Relaxed structures from a DFT study of Si on Te's site in As2Te3 (C2/m)

They can include metastable forms and reference structures, such as a clean host or a free molecule. Learned potentials proposed many of the starting structures, and made any amorphous part.

A periodic cell (As40SiTe59, charge -2), relaxed in r2SCAN+rVV10:
100
Lattice="-14.6132 0 -0.0479 -6.4507 10.0542 -9.9761 -6.4507 -10.0542 -9.9761" pbc="T T T"
Te -14.783 0.01 -19.615
As -17.298 0.017 -18.577
Te -12.597 -1.993 -17.115
Te -19.979 0.01 -17.107
Te -12.599 2.01 -17.111
Te -16.438 -2.022 -16.637
Te -16.442 2.02 -16.641
Si -23.987 0.019 -16.489
As -11.569 -4.032 -15.657
As -11.574 4.053 -15.663
As -18.879 -2.034 -15.629
As -18.878 2.057 -15.62
As -11.62 0.009 -15.483
As -22.769 -1.693 -15.065
As -22.785 1.733 -15.056
As -15.118 -4.067 -14.433
As -15.129 -0.021 -14.436
As -15.128 4.038 -14.432
Te -10.253 -2.027 -13.457
Te -10.132 -6.06 -13.374
Te -17.54 -4.071 -13.366
Te -17.567 -0.003 -13.389
Te -10.269 2.034 -13.441
Te -17.554 4.067 -13.371
Te -10.124 6.062 -13.363
Te -21.451 0 -13.295
Te -21.269 -4.077 -12.966
Te -21.263 4.049 -12.961
Te -13.978 -6.037 -12.924
Te -14.049 -2.03 -12.922
Te -14.057 2.001 -12.922
Te -13.988 6.019 -12.924
As -9.182 -0.008 -11.651
As -9.089 -4.021 -11.555
As -9.101 4.001 -11.552
As -16.613 -2.036 -11.485
As -16.62 2.006 -11.482
As -9.283 -8.048 -11.431
As -16.604 -6.087 -11.408
As -16.603 6.064 -11.405
As -9.28 8.022 -11.426
Te -11.81 -8.022 -10.362
Te -11.807 -3.997 -10.398
Te -19.174 -2.031 -10.435
Te -11.816 0.003 -10.426
Te -19.179 2.029 -10.43
Te -11.803 4.008 -10.397
Te -11.81 8.028 -10.36
Te -19.114 -6.125 -10.328
Te -19.121 6.134 -10.306
Te -8.273 -1.982 -9.807
Te -8.269 1.977 -9.811
Te -8.308 -6.012 -9.699
Te -15.65 -4.003 -9.722
Te -15.653 0.002 -9.749
Te -15.656 4.003 -9.723
Te -8.311 6.015 -9.697
Te -15.575 -8.06 -9.646
Te -15.578 8.051 -9.647
As -10.827 -1.985 -8.76
As -10.821 2.008 -8.76
As -10.841 -5.952 -8.669
As -18.212 -3.987 -8.727
As -18.172 0.013 -8.664
As -18.216 4.012 -8.716
As -10.846 5.98 -8.665
As -18.061 -8.126 -8.486
As -18.063 8.153 -8.481
Te -13.485 -5.994 -7.177
Te -6.212 -4 -7.207
Te -13.452 -1.978 -7.215
Te -6.209 0.007 -7.191
Te -13.45 1.994 -7.217
Te -6.213 4.013 -7.202
Te -13.484 6.01 -7.19
Te -17.302 -1.995 -6.761
Te -17.303 1.987 -6.762
Te -17.269 -5.964 -6.685
Te -9.936 -4.008 -6.684
Te -9.891 0.003 -6.675
Te -9.938 4.011 -6.68
Te -17.273 5.967 -6.69
As -12.389 -3.973 -5.699
As -5.119 -1.997 -5.698
As -12.347 0.01 -5.716
As -5.116 2.017 -5.691
As -12.391 3.996 -5.706
As -15.794 -4.012 -4.387
As -8.624 -2.001 -4.438
As -15.887 -0.015 -4.424
As -8.623 1.981 -4.439
As -15.802 3.993 -4.405
Te -11.047 -1.982 -3.379
Te -3.736 0.004 -3.378
Te -11.043 1.985 -3.372
Te -14.808 -1.957 -2.895
Te -7.514 -0.006 -2.929
Te -14.814 1.942 -2.909
As -10.101 -0.011 -1.417
Te -12.613 0.007 -0.264

A periodic cell (As20SiTe29, charge -2), relaxed in r2SCAN+rVV10:
50
Lattice="-0.8559 0 9.9521 7.3066 -10.0542 0.0239 7.3066 10.0542 0.0239" pbc="T T T"
Te 5.319 -6.055 0.328
Te 5.393 -2.012 0.355
Te 5.442 1.911 0.37
Te 5.33 6.043 0.404
Te 12.707 -0.014 0.454
As 10.003 4.059 1.226
As 10.026 -3.99 1.354
As 10.188 0.022 1.452
As 2.99 -1.878 1.721
As 3.1 1.826 1.807
Te 7.39 -0.031 2.659
Te 7.405 4.036 2.675
Te 7.464 -4.076 2.753
Te 7.664 -8.098 2.942
Te 7.575 8.065 2.967
Te 3.672 -4.167 3.316
Te 10.878 -2.005 3.414
Si 3.496 -0.108 3.394
Te 10.863 2.002 3.381
Te 3.758 4.059 3.414
As 8.373 2.013 4.127
As 8.4 -2.022 4.196
As 8.578 -6.049 4.313
As 8.532 5.988 4.272
As 1.413 -0.045 4.636
As 4.895 -1.412 4.971
As 5.139 2.216 5.683
As 5.529 -5.997 5.84
As 12.744 -0.032 5.837
As 5.325 6.025 5.861
Te 2.737 -2.018 6.371
Te 10.219 -0.028 6.549
Te 10.302 3.955 6.541
Te 2.639 2.032 6.552
Te 10.136 -4.027 6.653
Te 6.152 0.05 6.82
Te 6.33 -3.978 7.228
Te 6.343 4.025 7.294
Te 6.391 -8.116 7.354
Te 6.353 8.026 7.355
As 10.896 1.975 8.507
As 3.702 -4.064 8.562
As 10.875 -1.985 8.594
As 3.479 -0.008 8.606
As 3.525 4.05 8.771
Te 8.338 1.898 9.474
Te 8.315 5.987 9.49
Te 8.326 -1.994 9.565
Te 8.344 -6.082 9.722
Te 1.069 -0.014 9.79

A periodic cell (As40SiTe59, charge -2), relaxed in r2SCAN+rVV10:
100
Lattice="-14.6132 0 -0.0479 -6.4507 10.0542 -9.9761 -6.4507 -10.0542 -9.9761" pbc="T T T"
Te -14.772 -0.004 -19.599
As -17.304 0.041 -18.536
Te -19.934 0.001 -17.065
Te -12.651 -2.018 -17.002
Te -12.578 2.028 -17.048
Te -16.416 -2.045 -16.609
Si -24.046 -0.042 -16.596
Te -16.387 2.02 -16.624
As -11.573 -4.043 -15.577
As -18.835 -2.019 -15.561
As -18.812 2.041 -15.581
As -11.576 4.065 -15.59
As -11.57 0.003 -15.399
As -22.639 -1.424 -15.073
As -22.427 2.202 -14.485
As -15.094 -4.087 -14.358
As -15.07 -0.021 -14.366
As -15.074 4.036 -14.35
Te -10.15 -1.989 -13.531
Te -17.519 -0.03 -13.394
Te -10.252 2.048 -13.409
Te -17.522 4.04 -13.37
Te -10.123 -6.055 -13.335
Te -17.531 -4.088 -13.331
Te -10.212 6.075 -13.308
Te -21.383 0.071 -13.181
Te -13.98 -6.077 -12.872
Te -21.267 -4.057 -12.929
Te -14.007 -2.056 -12.868
Te -14.016 2.007 -12.853
Te -21.297 4.061 -12.89
Te -14.007 6.031 -12.825
As -9.059 -4.045 -11.502
As -9.289 0.003 -11.546
As -9.273 -8.05 -11.414
As -16.607 -2.056 -11.427
As -16.648 2.011 -11.423
As -9.318 4.064 -11.365
As -9.321 8.062 -11.366
As -16.658 -6.123 -11.334
As -16.735 6.06 -11.342
Te -11.805 -4.031 -10.362
Te -19.16 -2.018 -10.371
Te -11.824 -0.024 -10.394
Te -19.185 1.939 -10.378
Te -19.243 5.995 -10.366
Te -11.814 -8.029 -10.318
Te -19.139 -6.082 -10.285
Te -11.847 4.01 -10.315
Te -11.847 8.048 -10.287
Te -8.295 -1.976 -9.761
Te -8.295 -6 -9.663
Te -15.668 -4.031 -9.679
Te -15.65 -0.002 -9.713
Te -8.336 1.984 -9.733
Te -15.713 4.011 -9.696
Te -15.573 -8.095 -9.582
Te -8.346 6.005 -9.641
Te -15.667 8.037 -9.575
As -18.247 -4.029 -8.701
As -10.846 -2.04 -8.712
As -18.287 4.074 -8.674
As -10.844 -5.961 -8.633
As -18.175 0.01 -8.61
As -10.852 1.97 -8.617
As -10.902 6.032 -8.548
As -17.981 -8.162 -8.259
As -18.101 8.235 -8.28
Te -13.483 -2.01 -7.183
Te -13.48 1.992 -7.162
Te -13.461 -6.016 -7.123
Te -6.21 -3.99 -7.139
Te -6.193 -0.003 -7.137
Te -6.22 3.998 -7.127
Te -13.472 6.006 -7.102
Te -9.944 -3.998 -6.663
Te -17.279 -2.007 -6.656
Te -9.948 -0.006 -6.654
Te -17.297 1.998 -6.688
Te -9.961 3.979 -6.651
Te -17.3 5.94 -6.69
Te -17.265 -5.954 -6.619
As -12.382 -3.983 -5.654
As -12.395 -0.019 -5.677
As -5.112 -2.002 -5.635
As -5.114 2.007 -5.635
As -12.39 3.975 -5.619
As -15.918 -3.956 -4.373
As -15.944 -0.007 -4.43
As -8.661 1.956 -4.354
As -15.809 4.028 -4.385
As -8.649 -2.018 -4.327
Te -11.098 -1.983 -3.325
Te -3.757 0.011 -3.316
Te -11.094 1.978 -3.321
Te -14.842 -1.978 -2.875
Te -7.536 -0.022 -2.851
Te -14.83 1.942 -2.895
As -10.186 -0.021 -1.3
Te -12.66 0.026 -0.166

A periodic cell (As20SiTe29), relaxed in r2SCAN+rVV10:
50
Lattice="-0.8559 0 9.9521 7.3066 -10.0542 0.0239 7.3066 10.0542 0.0239" pbc="T T T"
Te 5.404 1.982 0.311
Te 5.469 6.044 0.333
Te 5.266 -6.056 0.443
Te 12.674 0.032 0.391
Te 5.44 -1.942 0.589
As 10.251 -3.998 1.343
As 2.819 2.183 1.258
As 10.146 -0.013 1.436
As 9.963 3.962 1.446
As 3.037 -1.881 1.949
Te 7.499 -4.032 2.653
Te 7.503 -8.005 2.753
Te 7.449 -0.007 2.811
Te 7.45 3.981 2.878
Te 7.556 8.064 2.906
Te 3.68 -4.171 3.378
Te 10.954 -2.013 3.379
Te 10.921 2.003 3.366
Te 3.683 3.987 3.388
Si 3.236 -0.445 4.127
As 8.505 -5.969 4.204
As 8.475 -2.06 4.192
As 8.506 1.974 4.337
As 8.518 6.004 4.363
As 0.909 0.145 4.455
As 4.74 1.305 5.121
As 5.507 -2.258 5.688
As 12.647 0.043 5.849
As 5.513 6.045 5.762
As 5.326 -6.075 5.915
Te 2.872 -2.005 6.189
Te 10.289 -4.039 6.543
Te 10.128 -0.036 6.612
Te 10.126 4.065 6.637
Te 2.716 1.943 6.655
Te 6.219 -0.042 6.905
Te 6.33 3.982 7.133
Te 6.405 8.109 7.274
Te 6.259 -8.081 7.442
Te 6.409 -4.105 7.388
As 3.855 4.03 8.345
As 10.985 -2.031 8.564
As 10.772 1.976 8.569
As 3.546 0.024 8.679
As 3.533 -3.976 8.974
Te 8.411 -6.003 9.536
Te 8.435 -2.055 9.578
Te 8.25 1.93 9.607
Te 1.073 -0.039 9.778
Te 8.311 6.127 9.801

A periodic cell (As40SiTe59), relaxed in r2SCAN+rVV10:
100
Lattice="-14.6132 0 -0.0479 -6.4507 10.0542 -9.9761 -6.4507 -10.0542 -9.9761" pbc="T T T"
Te -14.838 0.035 -19.581
As -17.375 -0.017 -18.519
Te -12.671 -2.018 -17.062
Te -20 0.034 -17.066
Te -12.721 2.133 -17.1
Te -16.45 -1.994 -16.6
Te -16.485 2.047 -16.583
Si -24.294 -0.425 -15.927
As -11.561 -4.041 -15.555
As -18.909 -1.987 -15.612
As -11.604 4.12 -15.568
As -12.01 0.136 -15.469
As -18.91 2.049 -15.523
As -22.863 1.381 -14.936
As -22.101 -2.26 -14.396
As -15.083 -3.994 -14.325
As -15.09 0.016 -14.319
As -15.175 4.077 -14.335
Te -10.072 -1.953 -13.739
Te -10.309 2.002 -13.352
Te -10.234 -6.007 -13.315
Te -17.53 -4.027 -13.317
Te -17.549 0.007 -13.346
Te -17.609 4.104 -13.28
Te -10.188 6.056 -13.305
Te -21.392 -0.008 -13.137
Te -21.324 4.045 -12.923
Te -14.027 -6.007 -12.818
Te -21.221 -4.154 -12.765
Te -14.005 -1.983 -12.824
Te -14.091 2.068 -12.812
Te -14.053 6.058 -12.848
As -9.155 4.013 -11.509
As -16.58 -5.993 -11.408
As -16.65 -1.963 -11.382
As -9.342 0.063 -11.43
As -16.687 2.051 -11.41
As -9.322 8.005 -11.381
As -9.392 -8.103 -11.343
As -16.697 6.112 -11.307
As -9.306 -4.089 -11.209
Te -19.238 2.022 -10.36
Te -11.901 -8.033 -10.256
Te -19.159 -6.035 -10.28
Te -11.856 -3.977 -10.265
Te -19.181 -1.986 -10.331
Te -11.863 0.022 -10.323
Te -11.862 4.041 -10.317
Te -11.869 8.045 -10.297
Te -19.199 6.151 -10.238
Te -15.696 0.05 -9.679
Te -8.343 1.981 -9.726
Te -15.723 4.044 -9.672
Te -8.342 6.014 -9.657
Te -15.671 -8.009 -9.621
Te -8.395 -6.009 -9.589
Te -15.653 -3.964 -9.649
Te -8.359 -1.957 -9.645
Te -15.634 8.107 -9.545
As -18.299 4.082 -8.663
As -18.251 -7.933 -8.64
As -10.897 -1.926 -8.556
As -18.234 0.086 -8.593
As -10.912 2.103 -8.62
As -10.886 6.012 -8.608
As -10.974 -6.026 -8.459
As -18.175 -3.934 -8.537
As -18.074 8.166 -8.213
Te -6.212 -3.945 -7.108
Te -13.488 -1.942 -7.091
Te -6.216 0.051 -7.075
Te -13.484 2.052 -7.111
Te -6.237 4.021 -7.079
Te -13.492 6.032 -7.134
Te -13.511 -5.985 -7.048
Te -17.313 -1.955 -6.661
Te -17.307 2.037 -6.664
Te -9.958 4.027 -6.664
Te -17.28 5.951 -6.694
Te -17.322 -5.969 -6.625
Te -9.998 -3.98 -6.592
Te -9.952 0.045 -6.604
As -5.136 -1.95 -5.591
As -12.386 0.062 -5.588
As -5.112 2.051 -5.566
As -12.392 4.045 -5.614
As -12.415 -3.928 -5.54
As -15.874 -4.047 -4.371
As -15.953 0 -4.367
As -8.665 1.986 -4.351
As -8.692 -1.976 -4.348
As -15.928 3.946 -4.331
Te -11.13 -1.951 -3.313
Te -3.795 0.012 -3.306
Te -11.09 2.037 -3.325
Te -14.874 -1.968 -2.867
Te -7.565 0.009 -2.844
Te -14.879 1.97 -2.834
As -10.185 0.006 -1.301
Te -12.695 -0.001 -0.205

A periodic cell (As20SiTe29), relaxed in r2SCAN+rVV10:
50
Lattice="-0.8559 0 9.9521 7.3066 -10.0542 0.0239 7.3066 10.0542 0.0239" pbc="T T T"
Te 5.678 -1.984 0.119
Te 5.442 -6.044 0.361
Te 12.702 -0.02 0.52
Te 5.375 1.887 0.522
Te 5.356 6.095 0.514
As 3.114 -2.035 1.001
As 10.128 3.969 1.159
As 10.065 -3.987 1.492
As 10.165 0.012 1.507
As 2.781 1.592 1.641
Te 7.418 -3.96 2.745
Te 7.387 0.049 2.748
Te 7.458 4.129 2.666
Te 7.804 8.179 2.92
Te 7.548 -8.035 3.149
Si 2.725 -0.525 3.262
Te 3.84 -4.128 3.441
Te 10.882 2.053 3.449
Te 10.831 -1.945 3.454
Te 3.674 4.087 3.455
As 8.39 2.101 4.168
As 8.57 6.006 4.219
As 8.524 -5.888 4.318
As 8.367 -1.955 4.273
As 4.339 -1.788 4.568
As 1.415 0.438 5.08
As 5.35 2.187 5.652
As 5.42 -6.139 5.757
As 5.224 6.048 5.834
As 12.652 -0.048 5.888
Te 2.659 -1.97 6.552
Te 2.798 2.148 6.569
Te 10.08 -3.997 6.747
Te 10.149 0.017 6.691
Te 10.243 3.972 6.651
Te 6.242 0.092 6.968
Te 6.331 -4.082 7.063
Te 6.333 4.089 7.267
Te 6.287 -8.113 7.391
Te 6.233 8.009 7.391
As 3.913 -0.036 8.283
As 3.964 -4.144 8.397
As 10.834 -2.02 8.611
As 10.957 1.929 8.618
As 3.603 4.003 9.038
Te 8.451 6.017 9.464
Te 1.107 -0.032 9.609
Te 8.329 1.986 9.566
Te 8.316 -1.965 9.667
Te 8.329 -6.083 9.806

A periodic cell (As40SiTe59), relaxed in r2SCAN+rVV10:
100
Lattice="-14.6132 0 -0.0479 -6.4507 10.0542 -9.9761 -6.4507 -10.0542 -9.9761" pbc="T T T"
Te -14.806 0.004 -19.59
As -17.354 0.039 -18.563
Te -19.99 -0.017 -17.097
Te -12.464 -1.874 -16.994
Te -12.654 2.083 -16.864
Si -24.812 -0.471 -16.722
Te -16.458 -1.996 -16.607
Te -16.454 1.987 -16.626
As -18.914 2.018 -15.652
As -11.587 -4.01 -15.599
As -18.887 -2.001 -15.555
As -11.549 4.17 -15.542
As -23.17 -1.742 -15.368
As -11.583 0.396 -14.913
As -15.14 3.988 -14.467
As -22.246 2.001 -14.364
As -15.12 -4.081 -14.338
As -15.053 -0.06 -14.322
Te -10.288 -1.972 -13.367
Te -10.158 2.08 -13.376
Te -17.551 3.992 -13.387
Te -10.12 -6.024 -13.303
Te -17.561 -4.071 -13.283
Te -17.512 -0.03 -13.336
Te -10.252 6.085 -13.31
Te -21.325 4.084 -12.959
Te -14.052 6.002 -12.967
Te -14.005 -6.058 -12.878
Te -21.271 -4.031 -12.932
Te -21.271 0.053 -12.905
Te -14.029 -2.073 -12.813
Te -14.064 2.007 -12.833
As -16.578 5.937 -11.577
As -9.051 -4.038 -11.466
As -9.103 -0.029 -11.489
As -16.578 1.916 -11.451
As -9.295 -8.02 -11.401
As -16.626 -2.103 -11.402
As -9.32 8.121 -11.406
As -16.66 -6.141 -11.309
As -9.265 4.167 -11.235
Te -19.159 5.976 -10.461
Te -19.184 1.999 -10.38
Te -11.847 -8.012 -10.336
Te -11.817 -4 -10.346
Te -19.168 -2.041 -10.329
Te -11.814 0.019 -10.348
Te -11.834 4.043 -10.286
Te -11.857 8.058 -10.318
Te -19.166 -6.113 -10.248
Te -15.633 3.995 -9.756
Te -15.562 7.979 -9.821
Te -8.27 -1.963 -9.713
Te -15.641 -0.022 -9.679
Te -15.686 -8.175 -9.605
Te -8.306 -6.011 -9.648
Te -15.657 -4.068 -9.648
Te -8.321 2.049 -9.647
Te -8.334 6.098 -9.612
As -18.076 7.943 -8.91
As -18.189 3.882 -8.757
As -10.879 -1.992 -8.722
As -10.876 -5.976 -8.629
As -18.193 -4.092 -8.605
As -18.18 -0.042 -8.62
As -10.868 2.004 -8.616
As -10.91 6.105 -8.524
As -18.3 -8.39 -8.41
Te -13.492 -6.017 -7.173
Te -13.464 -2.004 -7.159
Te -13.489 2.013 -7.152
Te -6.198 -3.953 -7.114
Te -6.205 0.054 -7.123
Te -6.194 4.067 -7.142
Te -13.483 6.05 -7.112
Te -17.291 -6.057 -6.654
Te -9.933 -4.032 -6.651
Te -17.288 -1.975 -6.68
Te -17.293 2.043 -6.705
Te -9.943 0.025 -6.631
Te -9.985 4.04 -6.597
Te -17.254 6.009 -6.633
As -12.399 -0.005 -5.654
As -12.38 -3.998 -5.649
As -5.12 -1.946 -5.62
As -5.109 2.07 -5.64
As -12.435 4.003 -5.617
As -16.023 -4.02 -4.494
As -8.686 -1.992 -4.514
As -15.929 -0.001 -4.425
As -8.695 2.036 -4.444
As -15.785 4.015 -4.335
Te -11.096 -2.019 -3.447
Te -3.763 0.039 -3.335
Te -11.107 2.003 -3.343
Te -14.877 -2.017 -2.966
Te -7.592 0.005 -2.952
Te -14.838 1.932 -2.856
As -10.074 0.014 -1.487
Te -12.705 -0.064 -0.39

A periodic cell (As20SiTe29), relaxed in r2SCAN+rVV10:
50
Lattice="-0.8559 0 9.9521 7.3066 -10.0542 0.0239 7.3066 10.0542 0.0239" pbc="T T T"
Te 5.648 2.015 0.135
Te 5.47 6.105 0.316
Te 12.701 0.081 0.433
Te 5.32 -6.023 0.453
Te 5.322 -1.847 0.518
As 3.086 2.101 0.968
As 10.172 -3.932 1.151
As 10.17 0.038 1.454
As 10.04 4.05 1.461
As 2.718 -1.548 1.613
Te 7.459 -4.073 2.622
Te 7.425 -0.016 2.739
Te 7.413 3.977 2.734
Te 7.772 -8.134 2.85
Te 7.495 8.102 3.127
Si 2.667 0.553 3.225
Te 3.638 -3.994 3.396
Te 10.913 -2.023 3.4
Te 10.866 1.993 3.401
Te 3.798 4.121 3.394
As 8.419 -2.071 4.143
As 8.532 -5.972 4.159
As 8.421 1.991 4.271
As 8.478 5.938 4.267
As 4.342 1.78 4.508
As 1.377 -0.374 5.059
As 5.418 -2.08 5.648
As 5.482 6.166 5.743
As 5.17 -5.985 5.754
As 12.625 0.087 5.824
Te 2.845 -2.065 6.495
Te 2.693 1.999 6.504
Te 10.288 -3.955 6.606
Te 10.129 0.022 6.636
Te 10.027 4.051 6.673
Te 6.293 -0.033 7.027
Te 6.345 4.08 7.039
Te 6.317 -4.057 7.2
Te 6.195 -7.945 7.309
Te 6.295 8.181 7.362
As 3.888 0.054 8.309
As 3.979 4.168 8.365
As 10.949 -1.895 8.546
As 10.813 2.064 8.568
As 3.569 -3.936 8.967
Te 8.483 -5.959 9.417
Te 8.33 -1.974 9.543
Te 1.109 0.103 9.524
Te 8.298 2.009 9.651
Te 8.298 6.123 9.762

A periodic cell (As40SiTe59), relaxed in r2SCAN+rVV10:
100
Lattice="-14.6132 0 -0.0479 -6.4507 10.0542 -9.9761 -6.4507 -10.0542 -9.9761" pbc="T T T"
Te -14.8 -0.015 -19.608
As -17.353 -0.045 -18.586
Te -19.974 0.012 -17.096
Te -12.474 1.875 -17.027
Te -12.648 -2.105 -16.879
Si -24.833 0.479 -16.736
Te -16.406 -2.01 -16.64
Te -16.449 1.984 -16.643
As -18.86 -2.005 -15.653
As -11.512 -4.179 -15.552
As -18.87 2.014 -15.582
As -11.608 4.021 -15.617
As -23.19 1.736 -15.385
As -11.604 -0.423 -14.928
As -15.124 -4.023 -14.522
As -22.258 -2.03 -14.405
As -15.09 0.023 -14.379
As -15.136 4.05 -14.374
Te -17.523 -4.016 -13.402
Te -10.167 -2.103 -13.399
Te -17.528 0.017 -13.352
Te -10.293 1.954 -13.377
Te -10.24 -6.102 -13.333
Te -17.562 4.069 -13.294
Te -10.107 6.001 -13.317
Te -14.029 -6.036 -13.01
Te -21.311 -4.104 -13.005
Te -21.262 3.981 -12.958
Te -14.071 -2.016 -12.888
Te -21.281 -0.08 -12.928
Te -14.053 2.038 -12.853
Te -14.013 6.027 -12.919
As -16.558 -5.972 -11.589
As -16.573 -1.963 -11.484
As -9.072 -0.004 -11.488
As -9.042 3.987 -11.509
As -9.306 -8.159 -11.417
As -16.611 2.074 -11.429
As -9.284 7.972 -11.417
As -9.269 -4.193 -11.272
As -16.644 6.115 -11.327
Te -19.135 -5.967 -10.531
Te -19.192 -1.995 -10.41
Te -11.826 -0.014 -10.371
Te -11.806 3.996 -10.368
Te -11.848 -8.084 -10.331
Te -11.831 -4.049 -10.324
Te -19.166 2.027 -10.35
Te -19.146 6.1 -10.252
Te -11.838 7.984 -10.342
Te -15.577 -8.008 -9.813
Te -15.633 -4.009 -9.767
Te -8.33 -2.059 -9.653
Te -15.64 0.008 -9.712
Te -8.269 1.939 -9.733
Te -15.64 4.052 -9.677
Te -8.286 5.982 -9.679
Te -8.323 -6.105 -9.637
Te -15.686 8.162 -9.612
As -18.1 -7.933 -8.918
As -18.198 -3.878 -8.777
As -18.175 0.046 -8.661
As -10.892 1.985 -8.747
As -10.853 5.965 -8.654
As -10.901 -6.093 -8.55
As -10.887 -1.987 -8.637
As -18.178 4.09 -8.623
As -18.272 8.408 -8.406
Te -6.193 -4.06 -7.168
Te -13.498 -2.011 -7.163
Te -13.46 2.012 -7.169
Te -13.464 6.028 -7.168
Te -13.477 -6.051 -7.149
Te -6.203 -0.048 -7.132
Te -6.175 3.943 -7.128
Te -17.28 -6.01 -6.654
Te -17.292 -2.07 -6.722
Te -9.953 -0.04 -6.659
Te -17.275 1.951 -6.692
Te -9.915 4.01 -6.654
Te -17.258 6.026 -6.676
Te -9.992 -4.039 -6.635
As -5.11 -2.06 -5.663
As -12.395 0.01 -5.663
As -12.368 4.004 -5.659
As -12.441 -4.002 -5.646
As -5.103 1.947 -5.627
As -8.694 -2.058 -4.467
As -8.683 1.966 -4.526
As -16.013 3.978 -4.522
As -15.926 -0.044 -4.437
As -15.775 -4.054 -4.348
Te -11.091 2.004 -3.451
Te -11.106 -2.017 -3.362
Te -3.756 -0.056 -3.345
Te -7.591 -0.038 -2.959
Te -14.871 1.981 -2.981
Te -14.833 -1.972 -2.862
As -10.078 -0.039 -1.496
Te -12.702 0.051 -0.384

A periodic cell (As20SiTe29), relaxed in HSE06:
50
Lattice="-0.8559 0 9.9521 7.3066 -10.0542 0.0239 7.3066 10.0542 0.0239" pbc="T T T"
Te 5.415 -2.03 0.224
Te 5.426 -6.077 0.299
Te 12.633 -0.055 0.386
Te 5.231 6.037 0.441
Te 5.431 1.939 0.636
As 2.848 -2.228 1.202
As 10.206 3.975 1.294
As 9.938 -3.996 1.409
As 10.159 -0.043 1.451
As 3.079 1.9 1.936
Te 7.475 4.022 2.586
Te 7.559 8.019 2.703
Te 7.421 -4.019 2.819
Te 7.418 -0.026 2.755
Te 7.529 -8.091 2.913
Te 3.649 -4.017 3.359
Te 10.86 -2.016 3.357
Te 10.895 1.991 3.372
Te 3.62 4.172 3.352
Si 3.262 0.51 4.103
As 8.418 2.047 4.121
As 8.491 5.952 4.132
As 8.473 -6.037 4.323
As 8.441 -2.013 4.27
As 0.961 -0.155 4.426
As 4.767 -1.245 4.988
As 5.477 -6.149 5.733
As 5.49 2.329 5.663
As 12.695 -0.107 5.891
As 5.405 6.076 5.968
Te 2.881 2.036 6.162
Te 10.287 3.97 6.528
Te 10.212 -4.058 6.598
Te 2.804 -1.96 6.574
Te 10.176 -0.011 6.601
Te 6.211 0.077 6.76
Te 6.299 -4.102 7.11
Te 6.377 -8.145 7.275
Te 6.414 4.082 7.409
Te 6.298 8.061 7.511
As 3.901 -4.162 8.346
As 3.507 -0.18 8.537
As 10.931 1.953 8.543
As 10.763 -2.016 8.561
As 3.559 3.917 9.026
Te 8.4 5.959 9.539
Te 8.278 -1.939 9.582
Te 8.427 2.017 9.573
Te 1.109 -0.032 9.721
Te 8.331 -6.125 9.79

A periodic cell (As20SiTe29, charge -2), relaxed in HSE06:
50
Lattice="-0.8559 0 9.9521 7.3066 -10.0542 0.0239 7.3066 10.0542 0.0239" pbc="T T T"
Te 5.305 -6.042 0.309
Te 5.392 -2.019 0.35
Te 12.673 -0.032 0.428
Te 5.434 1.891 0.369
Te 5.309 6.016 0.404
As 10.039 4.091 1.187
As 10.055 -4.026 1.358
As 10.211 0.01 1.472
As 3.03 -1.914 1.686
As 3.138 1.806 1.808
Te 7.411 4.012 2.645
Te 7.417 -0.047 2.692
Te 7.474 -4.087 2.76
Te 7.675 -8.136 2.922
Te 7.565 8.056 2.944
Te 3.641 -4.16 3.337
Te 10.892 -2.013 3.402
Si 3.49 -0.145 3.38
Te 10.859 1.981 3.372
Te 3.715 4.035 3.432
As 8.392 2.01 4.119
As 8.438 -2.041 4.199
As 8.488 5.943 4.211
As 8.546 -6.057 4.28
As 1.37 -0.08 4.55
As 4.899 -1.399 4.991
As 5.169 2.235 5.732
As 5.537 -6.054 5.863
As 12.698 -0.053 5.863
As 5.333 6.015 5.907
Te 2.782 -2.014 6.399
Te 10.32 3.946 6.543
Te 10.205 -0.042 6.599
Te 2.693 2.015 6.586
Te 10.153 -4.048 6.657
Te 6.158 0.068 6.809
Te 6.335 -4.047 7.249
Te 6.366 -8.155 7.367
Te 6.344 4.03 7.354
Te 6.311 8.025 7.384
As 3.729 -4.049 8.529
As 3.463 -0.009 8.528
As 10.88 1.997 8.521
As 10.842 -2.012 8.604
As 3.518 4.007 8.794
Te 8.371 1.91 9.516
Te 8.345 5.991 9.482
Te 8.344 -2.028 9.616
Te 8.36 -6.1 9.758
Te 1.112 -0.024 9.789

A periodic cell (As20SiTe29), relaxed in DD-RSH-CAM:
50
Lattice="-0.8559 0 9.9521 7.3066 -10.0542 0.0239 7.3066 10.0542 0.0239" pbc="T T T"
Te 5.415 -2.001 0.24
Te 5.453 -6.067 0.3
Te 12.65 -0.053 0.385
Te 5.249 6.032 0.458
Te 5.442 1.931 0.595
As 2.823 -2.204 1.199
As 10.227 3.972 1.314
As 9.952 -4.006 1.441
As 10.144 -0.03 1.446
As 3.047 1.881 1.876
Te 7.476 4.006 2.589
Te 7.509 8.005 2.691
Te 7.407 -4.021 2.799
Te 7.418 -0.016 2.768
Te 7.525 -8.113 2.866
Te 3.642 -3.994 3.368
Te 10.87 -2.037 3.371
Te 10.922 1.989 3.374
Te 3.607 4.142 3.366
Si 3.268 0.459 4.067
As 8.465 5.959 4.135
As 8.435 2.049 4.152
As 8.433 -6.048 4.299
As 8.436 -2.015 4.276
As 0.942 -0.165 4.418
As 4.744 -1.327 5.021
As 5.495 -6.086 5.74
As 5.532 2.273 5.684
As 12.694 -0.097 5.877
As 5.433 6.048 5.975
Te 2.901 2.011 6.138
Te 10.285 3.999 6.523
Te 10.232 -4.093 6.613
Te 2.746 -1.959 6.601
Te 10.168 -0.011 6.589
Te 6.193 0.019 6.82
Te 6.332 -4.047 7.127
Te 6.381 -8.126 7.272
Te 6.437 4.052 7.449
Te 6.304 8.066 7.517
As 3.887 -4.085 8.343
As 3.524 -0.095 8.55
As 10.961 1.986 8.525
As 10.784 -2.021 8.578
As 3.555 3.96 8.966
Te 8.414 5.965 9.512
Te 8.261 -1.952 9.583
Te 8.433 2.019 9.579
Te 1.067 -0.008 9.711
Te 8.316 -6.138 9.772
